Relaxed structures: La2MoO5

In La2MoO5, one Mo atom in 4 was replaced by Fe, Nb or Sb. All runs used one cell of 32 atoms, in which the atoms and the lattice relaxed.

La2MoO5 (I4/m), spin-polarized, relaxed in r2SCAN:
{"group": "I4/m", "cell": {"a": 8.933, "c": 6.095}, "sites": [["La", "8h", 0.1092, 0.6791, 0], ["Mo", "4e", 0, 0, 0.2996], ["O", "4d", 0, 0.5, 0.25], ["O", "16i", 0.0935, 0.1878, 0.2341]]}

La2MoO5 (I4/m), spin-polarized, relaxed in PBEsol:
{"group": "I4/m", "cell": {"a": 8.859, "c": 6.034}, "sites": [["La", "8h", 0.1091, 0.6793, 0], ["Mo", "4e", 0, 0, 0.2981], ["O", "4d", 0, 0.5, 0.25], ["O", "16i", 0.0938, 0.1893, 0.2331]]}

La2MoO5 (I4/m), spin-polarized, relaxed in r2SCAN+rVV10:
{"group": "I4/m", "cell": {"a": 8.904, "c": 6.074}, "sites": [["La", "8h", 0.1097, 0.6789, 0], ["Mo", "4e", 0, 0, 0.2995], ["O", "4d", 0, 0.5, 0.25], ["O", "16i", 0.0937, 0.1883, 0.2338]]}

La2MoO5 (I4/m), spin-polarized, relaxed in HSE06:
{"group": "I4/m", "cell": {"a": 8.908, "c": 6.077}, "sites": [["La", "8h", 0.1087, 0.6792, 0], ["Mo", "4e", 0, 0, 0.3002], ["O", "4d", 0, 0.5, 0.25], ["O", "16i", 0.0932, 0.187, 0.2348]]}

La2MoO5 (I4/m), spin-polarized, relaxed in HISS:
{"group": "I4/m", "cell": {"a": 8.898, "c": 6.068}, "sites": [["La", "8h", 0.1093, 0.679, 0], ["Mo", "4e", 0, 0, 0.3012], ["O", "4d", 0, 0.5, 0.25], ["O", "16i", 0.0928, 0.1862, 0.2353]]}

Fe substituting for Mo in La2MoO5 (I4/m), 1 in 4, spin-polarized, relaxed in r2SCAN:
{"group": "P4", "cell": {"a": 8.919, "c": 6.029}, "sites": [["Fe", "1a", 0, 0, 0.3008], ["La", "4d", 0.1013, 0.3107, 0.0089], ["La", "4d", 0.1737, 0.6138, 0.4994], ["Mo", "1a", 0, 0, 0.6622], ["Mo", "1b", 0.5, 0.5, 0.2111], ["Mo", "1b", 0.5, 0.5, 0.7911], ["O", "2c", 0, 0.5, 0.25], ["O", "2c", 0, 0.5, 0.7535], ["O", "4d", 0.0921, 0.817, 0.7536], ["O", "4d", 0.0922, 0.814, 0.2431], ["O", "4d", 0.3139, 0.4081, 0.2677], ["O", "4d", 0.3156, 0.4052, 0.7341]]}

Fe substituting for Mo in La2MoO5 (I4/m), 1 in 4, spin-polarized, relaxed in PBEsol:
{"group": "P4", "cell": {"a": 8.849, "c": 5.963}, "sites": [["Fe", "1a", 0, 0, 0.3014], ["La", "4d", 0.101, 0.3102, 0.0084], ["La", "4d", 0.1743, 0.6129, 0.4996], ["Mo", "1a", 0, 0, 0.6611], ["Mo", "1b", 0.5, 0.5, 0.2124], ["Mo", "1b", 0.5, 0.5, 0.7892], ["O", "2c", 0, 0.5, 0.2498], ["O", "2c", 0, 0.5, 0.7539], ["O", "4d", 0.0921, 0.8133, 0.2435], ["O", "4d", 0.0922, 0.8156, 0.7544], ["O", "4d", 0.3124, 0.4073, 0.2676], ["O", "4d", 0.3138, 0.405, 0.7336]]}

Fe substituting for Mo in La2MoO5 (I4/m), 1 in 4, spin-polarized, relaxed in r2SCAN+rVV10:
{"group": "P4", "cell": {"a": 8.891, "c": 6.005}, "sites": [["Fe", "1a", 0, 0, 0.3006], ["La", "4d", 0.1019, 0.3109, 0.0086], ["La", "4d", 0.1737, 0.6139, 0.4994], ["Mo", "1a", 0, 0, 0.6623], ["Mo", "1b", 0.5, 0.5, 0.2112], ["Mo", "1b", 0.5, 0.5, 0.7907], ["O", "2c", 0, 0.5, 0.2499], ["O", "2c", 0, 0.5, 0.7538], ["O", "4d", 0.0922, 0.8137, 0.2432], ["O", "4d", 0.0922, 0.8166, 0.7541], ["O", "4d", 0.3134, 0.4079, 0.2678], ["O", "4d", 0.3149, 0.4053, 0.7337]]}

Fe substituting for Mo in La2MoO5 (I4/m), 1 in 4, spin-polarized, relaxed in HSE06:
{"group": "P4", "cell": {"a": 8.896, "c": 6.02}, "sites": [["Fe", "1a", 0, 0, 0.2964], ["La", "4d", 0.1004, 0.311, 0.0108], ["La", "4d", 0.1737, 0.6138, 0.4991], ["Mo", "1a", 0, 0, 0.6623], ["Mo", "1b", 0.5, 0.5, 0.2115], ["Mo", "1b", 0.5, 0.5, 0.7912], ["O", "2c", 0, 0.5, 0.2507], ["O", "2c", 0, 0.5, 0.7533], ["O", "4d", 0.0911, 0.8188, 0.7531], ["O", "4d", 0.0929, 0.8129, 0.2423], ["O", "4d", 0.3145, 0.4093, 0.2682], ["O", "4d", 0.3172, 0.4049, 0.7343]]}

Fe substituting for Mo in La2MoO5 (I4/m), 1 in 4, spin-polarized, relaxed in HISS:
{"group": "P4", "cell": {"a": 8.89, "c": 6.015}, "sites": [["Fe", "1a", 0, 0, 0.2879], ["La", "4d", 0.1014, 0.3118, 0.0127], ["La", "4d", 0.1734, 0.6145, 0.4984], ["Mo", "1a", 0, 0, 0.6625], ["Mo", "1b", 0.5, 0.5, 0.212], ["Mo", "1b", 0.5, 0.5, 0.7927], ["O", "2c", 0, 0.5, 0.2514], ["O", "2c", 0, 0.5, 0.7533], ["O", "4d", 0.0896, 0.8212, 0.752], ["O", "4d", 0.094, 0.8111, 0.2407], ["O", "4d", 0.3149, 0.411, 0.2692], ["O", "4d", 0.3185, 0.4045, 0.7359]]}

Nb substituting for Mo in La2MoO5 (I4/m), 1 in 4, spin-polarized, relaxed in r2SCAN:
{"group": "P4", "cell": {"a": 8.948, "c": 6.113}, "sites": [["La", "4d", 0.1112, 0.3238, 0.0017], ["La", "4d", 0.1794, 0.6094, 0.4992], ["Mo", "1a", 0, 0, 0.723], ["Mo", "1b", 0.5, 0.5, 0.1995], ["Mo", "1b", 0.5, 0.5, 0.8004], ["Nb", "1a", 0, 0, 0.293], ["O", "2c", 0, 0.5, 0.2513], ["O", "2c", 0, 0.5, 0.7488], ["O", "4d", 0.0942, 0.8121, 0.7674], ["O", "4d", 0.0948, 0.81, 0.2278], ["O", "4d", 0.3117, 0.408, 0.2665], ["O", "4d", 0.3124, 0.4067, 0.7333]]}

Nb substituting for Mo in La2MoO5 (I4/m), 1 in 4, spin-polarized, relaxed in r2SCAN+rVV10 (doubtful):
{"group": "P4", "cell": {"a": 8.921, "c": 6.09}, "sites": [["La", "4d", 0.1111, 0.3236, 0.0015], ["La", "4d", 0.1788, 0.6103, 0.4992], ["Mo", "1a", 0, 0, 0.7225], ["Mo", "1b", 0.5, 0.5, 0.2005], ["Mo", "1b", 0.5, 0.5, 0.7993], ["Nb", "1a", 0, 0, 0.2932], ["O", "2c", 0, 0.5, 0.2513], ["O", "2c", 0, 0.5, 0.7487], ["O", "4d", 0.0943, 0.8112, 0.7678], ["O", "4d", 0.095, 0.8094, 0.2277], ["O", "4d", 0.3114, 0.4081, 0.267], ["O", "4d", 0.312, 0.4069, 0.7329]]}

Nb substituting for Mo in La2MoO5 (I4/m), 1 in 4, spin-polarized, relaxed in HSE06 (doubtful):
{"group": "P4", "cell": {"a": 8.923, "c": 6.099}, "sites": [["La", "4d", 0.1101, 0.3233, 0.0015], ["La", "4d", 0.179, 0.6092, 0.4993], ["Mo", "1a", 0, 0, 0.7222], ["Mo", "1b", 0.5, 0.5, 0.1997], ["Mo", "1b", 0.5, 0.5, 0.8003], ["Nb", "1a", 0, 0, 0.2935], ["O", "2c", 0, 0.5, 0.2514], ["O", "2c", 0, 0.5, 0.7487], ["O", "4d", 0.094, 0.8124, 0.7672], ["O", "4d", 0.0946, 0.8106, 0.2281], ["O", "4d", 0.3126, 0.4086, 0.2661], ["O", "4d", 0.3133, 0.4075, 0.7338]]}

Nb substituting for Mo in La2MoO5 (I4/m), 1 in 4, spin-polarized, relaxed in HISS (doubtful):
{"group": "P4", "cell": {"a": 8.914, "c": 6.09}, "sites": [["La", "4d", 0.1108, 0.3237, 0.0011], ["La", "4d", 0.1788, 0.61, 0.4993], ["Mo", "1a", 0, 0, 0.7226], ["Mo", "1b", 0.5, 0.5, 0.1989], ["Mo", "1b", 0.5, 0.5, 0.8012], ["Nb", "1a", 0, 0, 0.2938], ["O", "2c", 0, 0.5, 0.2513], ["O", "2c", 0, 0.5, 0.7486], ["O", "4d", 0.0939, 0.8129, 0.7669], ["O", "4d", 0.0942, 0.8114, 0.2287], ["O", "4d", 0.3135, 0.4087, 0.2654], ["O", "4d", 0.3141, 0.4081, 0.7344]]}

Sb substituting for Mo in La2MoO5 (I4/m), 1 in 4, spin-polarized, relaxed in r2SCAN:
{"group": "P4", "cell": {"a": 8.954, "c": 6.136}, "sites": [["La", "4d", 0.1154, 0.3273, 0.0027], ["La", "4d", 0.182, 0.6055, 0.4978], ["Mo", "1a", 0, 0, 0.7317], ["Mo", "1b", 0.5, 0.5, 0.1937], ["Mo", "1b", 0.5, 0.5, 0.8046], ["O", "2c", 0, 0.5, 0.2487], ["O", "2c", 0, 0.5, 0.7474], ["O", "4d", 0.0924, 0.814, 0.7681], ["O", "4d", 0.0946, 0.8085, 0.2263], ["O", "4d", 0.3104, 0.4075, 0.2661], ["O", "4d", 0.3122, 0.4039, 0.7325], ["Sb", "1a", 0, 0, 0.3039]]}

Sb substituting for Mo in La2MoO5 (I4/m), 1 in 4, spin-polarized, relaxed in PBEsol:
{"group": "P4", "cell": {"a": 8.886, "c": 6.08}, "sites": [["La", "4d", 0.1167, 0.3284, 0.0032], ["La", "4d", 0.1833, 0.6037, 0.4977], ["Mo", "1a", 0, 0, 0.7341], ["Mo", "1b", 0.5, 0.5, 0.1936], ["Mo", "1b", 0.5, 0.5, 0.8047], ["O", "2c", 0, 0.5, 0.2486], ["O", "2c", 0, 0.5, 0.7477], ["O", "4d", 0.0917, 0.8137, 0.7685], ["O", "4d", 0.0953, 0.8058, 0.2254], ["O", "4d", 0.3087, 0.407, 0.2673], ["O", "4d", 0.3107, 0.4028, 0.7313], ["Sb", "1a", 0, 0, 0.3012]]}

Sb substituting for Mo in La2MoO5 (I4/m), 1 in 4, spin-polarized, relaxed in r2SCAN+rVV10:
{"group": "P4", "cell": {"a": 8.922, "c": 6.121}, "sites": [["La", "4d", 0.1173, 0.3285, 0.0033], ["La", "4d", 0.1827, 0.6049, 0.4978], ["Mo", "1a", 0, 0, 0.7302], ["Mo", "1b", 0.5, 0.5, 0.1922], ["Mo", "1b", 0.5, 0.5, 0.8063], ["O", "2c", 0, 0.5, 0.249], ["O", "2c", 0, 0.5, 0.7479], ["O", "4d", 0.0915, 0.815, 0.7686], ["O", "4d", 0.0947, 0.8076, 0.2262], ["O", "4d", 0.3095, 0.407, 0.2668], ["O", "4d", 0.3114, 0.4028, 0.7319], ["Sb", "1a", 0, 0, 0.2998]]}
